Relaxed structures: Sc2InAlN4

The amount of Hf in Sc2InAlN4 was varied, by putting it in place of one Sc atom (site 1 of 2) in cells of 32 and 16 atoms. In each cell the atoms and the lattice relaxed.

Sc2InAlN4 (Cm), relaxed in r2SCAN (VASP):
{"group": "Cm", "cell": {"a": 10.449, "b": 3.146, "c": 5.43, "beta": 99.58}, "sites": [["Al", "2a", 0.2496, 0, 0.7466], ["In", "2a", 0.0002, 0, 0], ["N", "2a", 0.1283, 0, 0.3943], ["N", "2a", 0.1386, 0.5, 0.8606], ["N", "2a", 0.3662, 0.5, 0.6274], ["N", "2a", 0.3674, 0, 0.1153], ["Sc", "2a", 0.0002, 0.5, 0.5079], ["Sc", "2a", 0.2496, 0.5, 0.248]]}

Hf substituting for Sc (site 1 of 2) in Sc2InAlN4 (Cm), 12.5% Hf, relaxed in r2SCAN (VASP):
32
Lattice="-5.228 -4.7131 -0.0103 -4.2887 1.5718 -5.3741 6.169 -1.5721 -5.3537" pbc="T T T"
In 1.878 -0.009 -10.709
N 0.389 -1.576 -10.13
Sc -0.998 -3.136 -9.391
N -2.373 -4.715 -8.619
N -2.366 -1.572 -8.615
Sc -3.817 -3.142 -8.032
Sc 1.408 -1.562 -8.019
N -0.093 -3.179 -7.37
N -0.137 0.007 -7.354
Al -6.661 -3.155 -6.763
Al -1.441 -4.712 -6.718
Al -1.442 -1.554 -6.721
N -2.707 -3.138 -6.118
N 2.522 -1.577 -6.11
N -2.704 0.014 -6.116
In -4.282 -1.563 -5.403
In 0.949 -0.009 -5.393
In 0.938 -3.132 -5.348
N -0.542 -4.713 -4.758
N -0.543 -1.566 -4.76
N -5.732 -3.143 -4.683
Sc -1.914 -3.142 -4.038
Sc 3.301 -1.57 -4.018
Sc -1.941 -0.008 -4.027
N -3.329 -4.696 -3.254
N -3.327 -1.588 -3.246
Hf -4.765 -3.142 -2.676
Sc 0.465 -1.583 -2.66
N -1.073 -3.146 -1.988
N -1.039 0.027 -2.003
Al -2.361 -1.57 -1.343
N -3.658 -3.155 -0.776

Hf substituting for Sc (site 1 of 2) in Sc2InAlN4 (Cm), 12.5% Hf, relaxed in PBE (VASP):
32
Lattice="-5.2571 -4.7384 -0.0137 -4.3165 1.5806 -5.4092 6.2001 -1.5808 -5.3815" pbc="T T T"
In 1.879 -0.008 -10.771
N 0.376 -1.585 -10.183
Sc -1.013 -3.152 -9.447
N -2.392 -4.74 -8.671
N -2.386 -1.581 -8.667
Sc -3.84 -3.158 -8.082
Sc 1.414 -1.569 -8.065
N -0.098 -3.193 -7.42
N -0.139 0.006 -7.406
Al -1.454 -4.737 -6.759
Al -6.701 -3.172 -6.809
Al -1.452 -1.563 -6.763
N -2.721 -3.155 -6.16
N -2.717 0.015 -6.158
N 2.538 -1.586 -6.148
In 0.937 -3.149 -5.378
In -4.312 -1.571 -5.438
In 0.948 -0.009 -5.424
N -0.556 -4.738 -4.779
N -0.558 -1.574 -4.781
N -5.775 -3.159 -4.706
Sc -1.929 -3.159 -4.063
Sc -1.958 -0.008 -4.053
Sc 3.315 -1.579 -4.04
N -3.348 -4.723 -3.275
N -3.346 -1.594 -3.266
Hf -4.795 -3.158 -2.696
Sc 0.469 -1.592 -2.674
N -1.077 -3.163 -2.008
N -1.045 0.025 -2.023
Al -2.374 -1.578 -1.354
N -3.671 -3.173 -0.784

Hf substituting for Sc (site 1 of 2) in Sc2InAlN4 (Cm), 25% Hf, relaxed in r2SCAN (VASP):
16
Lattice="5.2268 -1.5704 0.0014 -0.9498 3.1381 5.3847 -0.9482 -3.1383 5.3851" pbc="T T T"
N 0.955 0.016 2.127
Sc 4.744 -3.139 2.707
Hf -0.471 1.567 2.698
N 3.219 -1.55 3.388
Al 1.906 -3.122 4.015
Al 1.92 -0.012 4.049
N 0.636 -1.576 4.635
N 0.623 1.574 4.608
In -0.942 0.001 5.375
N 2.798 0.001 5.984
N 2.831 -3.141 6.057
Sc 1.403 -1.564 6.73
Sc 1.384 1.563 6.739
N 0.014 -0.017 7.52
N 2.275 -1.593 8.776
In -1.894 0 10.759

Hf substituting for Sc (site 1 of 2) in Sc2InAlN4 (Cm), 25% Hf, relaxed in PBE (VASP):
16
Lattice="5.2552 -1.5787 0.0043 -0.9519 3.1553 5.4196 -0.9509 -3.1562 5.4203" pbc="T T T"
N 0.963 0.014 2.143
Sc 4.775 -3.157 2.729
Hf -0.472 1.575 2.716
N 3.241 -1.56 3.405
Al 1.92 -3.141 4.041
Al 1.933 -0.013 4.078
N 0.637 1.583 4.637
N 0.648 -1.586 4.662
In -0.947 0.001 5.411
N 2.809 0.001 6.031
N 2.841 -3.158 6.107
Sc 1.411 -1.573 6.775
Sc 1.393 1.571 6.784
N 0.019 -0.016 7.571
N 2.294 -1.6 8.828
In -1.9 -0.001 10.83
